Relaxed structures: Ti3ZnN

In Ti3ZnN, a fraction x of the N atoms was replaced by C. Every composition used one cell of 15 atoms with 3 of these sites, and the atoms and the lattice relaxed.

Ti3ZnN (R-3m), relaxed in r2SCAN (our DFT code):
{"group": "R-3m", "cell": {"a": 5.779, "c": 7.076}, "sites": [["N", "3b", 0, 0, 0.5], ["Ti", "9e", 0, 0.5, 0], ["Zn", "3a", 0, 0, 0]]}

Ti3ZnN (started in R-3m), relaxed in PBEsol (Quantum ESPRESSO):
{"group": "Pm-3m", "cell": {"a": 4.058}, "sites": [["N", "1b", 0.5, 0.5, 0.5], ["Ti", "3c", 0, 0.5, 0.5], ["Zn", "1a", 0, 0, 0]]}

Ti3ZnN (R-3m), relaxed in r2SCAN+D3(BJ) (our DFT code):
{"group": "R-3m", "cell": {"a": 5.747, "c": 7.037}, "sites": [["N", "3b", 0, 0, 0.5], ["Ti", "9e", 0, 0.5, 0], ["Zn", "3a", 0, 0, 0]]}

Ti9Zn3CN2 (P-3m1), relaxed in PBEsol (Quantum ESPRESSO):
{"group": "P-3m1", "cell": {"a": 5.771, "c": 7.057}, "sites": [["C", "1b", 0, 0, 0.5], ["N", "2d", "1/3", "2/3", 0.1647], ["Ti", "3e", 0, 0.5, 0], ["Ti", "6i", 0.1674, 0.3348, 0.3324], ["Zn", "1a", 0, 0, 0], ["Zn", "2d", "1/3", "2/3", 0.6664]]}

Ti9Zn3CN2 (P-3m1), relaxed in r2SCAN+D3(BJ) (our DFT code):
{"group": "P-3m1", "cell": {"a": 5.779, "c": 7.066}, "sites": [["C", "1b", 0, 0, 0.5], ["N", "2d", "1/3", "2/3", 0.1648], ["Ti", "3e", 0, 0.5, 0], ["Ti", "6i", 0.1673, 0.3346, 0.3326], ["Zn", "1a", 0, 0, 0], ["Zn", "2d", "1/3", "2/3", 0.6665]]}

Ti9Zn3C2N (P-3m1), relaxed in PBEsol (Quantum ESPRESSO):
{"group": "P-3m1", "cell": {"a": 5.796, "c": 7.1}, "sites": [["C", "2d", "1/3", "2/3", 0.1686], ["N", "1b", 0, 0, 0.5], ["Ti", "3e", 0, 0.5, 0], ["Ti", "6i", 0.1659, 0.3319, 0.3343], ["Zn", "1a", 0, 0, 0], ["Zn", "2d", "1/3", "2/3", 0.6669]]}

Ti9Zn3C2N (P-3m1), relaxed in r2SCAN+D3(BJ) (our DFT code):
{"group": "P-3m1", "cell": {"a": 5.804, "c": 7.113}, "sites": [["C", "2d", "1/3", "2/3", 0.1686], ["N", "1b", 0, 0, 0.5], ["Ti", "3e", 0, 0.5, 0], ["Ti", "6i", 0.166, 0.3321, 0.3341], ["Zn", "1a", 0, 0, 0], ["Zn", "2d", "1/3", "2/3", 0.6669]]}

Ti3ZnC (R-3m), relaxed in r2SCAN (our DFT code):
{"group": "R-3m", "cell": {"a": 5.865, "c": 7.19}, "sites": [["C", "3b", 0, 0, 0.5], ["Ti", "9e", 0, 0.5, 0], ["Zn", "3a", 0, 0, 0]]}

Ti3ZnC (R-3m), relaxed in PBEsol (Quantum ESPRESSO):
{"group": "R-3m", "cell": {"a": 5.823, "c": 7.139}, "sites": [["C", "3b", 0, 0, 0.5], ["Ti", "9e", 0, 0.5, 0], ["Zn", "3a", 0, 0, 0]]}

Ti3ZnC (R-3m), relaxed in r2SCAN+D3(BJ) (our DFT code):
{"group": "R-3m", "cell": {"a": 5.833, "c": 7.15}, "sites": [["C", "3b", 0, 0, 0.5], ["Ti", "9e", 0, 0.5, 0], ["Zn", "3a", 0, 0, 0]]}
